Relaxed structures: Cr5W2

In Cr5W2, every W atom was replaced by Mo or Re. Each began in the structure of Cr5W2, and the atoms and the lattice relaxed within its symmetry.

Cr5W2 (I4/mmm), relaxed in vdW-DF2 (VASP):
{"group": "I4/mmm", "cell": {"a": 3.004, "c": 21.213}, "sites": [["Cr", "2a", 0, 0, 0], ["Cr", "4e", 0, 0, 0.1338], ["Cr", "4e", 0, 0, 0.4333], ["W", "4e", 0, 0, 0.2927]]}

Cr5Mo2 (I4/mmm), relaxed in PBEsol (VASP):
{"group": "I4/mmm", "cell": {"a": 2.904, "c": 20.595}, "sites": [["Cr", "2a", 0, 0, 0], ["Cr", "4e", 0, 0, 0.134], ["Cr", "4e", 0, 0, 0.433], ["Mo", "4e", 0, 0, 0.2925]]}

Cr5Mo2 (I4/mmm), relaxed in vdW-DF2 (VASP):
{"group": "I4/mmm", "cell": {"a": 2.988, "c": 21.222}, "sites": [["Cr", "2a", 0, 0, 0], ["Cr", "4e", 0, 0, 0.1337], ["Cr", "4e", 0, 0, 0.4331], ["Mo", "4e", 0, 0, 0.2928]]}

Cr5Re2 (I4/mmm), relaxed in PBEsol (VASP):
{"group": "I4/mmm", "cell": {"a": 2.845, "c": 20.992}, "sites": [["Cr", "2a", 0, 0, 0], ["Cr", "4e", 0, 0, 0.1305], ["Cr", "4e", 0, 0, 0.4332], ["Re", "4e", 0, 0, 0.2935]]}

Cr5Re2 (I4/mmm), relaxed in vdW-DF2 (VASP):
{"group": "I4/mmm", "cell": {"a": 2.927, "c": 21.634}, "sites": [["Cr", "2a", 0, 0, 0], ["Cr", "4e", 0, 0, 0.1305], ["Cr", "4e", 0, 0, 0.4333], ["Re", "4e", 0, 0, 0.2939]]}
